Relaxed structures: ZrV2H4

In ZrV2H4, every V atom was replaced by Co or Nb. Each began in the structure of ZrV2H4, and the atoms and the lattice relaxed within its symmetry.

ZrCo2H4 (I41/a), held on the lattice of ZrV2H4, spin-polarized, relaxed in PBE (VASP):
{"group": "I4_1/a", "origin": 2, "cell": {"a": 5.456, "c": 7.888}, "sites": [["Co", "8d", 0, 0, 0.5], ["H", "16f", 0.1694, 0.457, 0.3228], ["Zr", "4a", 0, 0.25, 0.125]]}
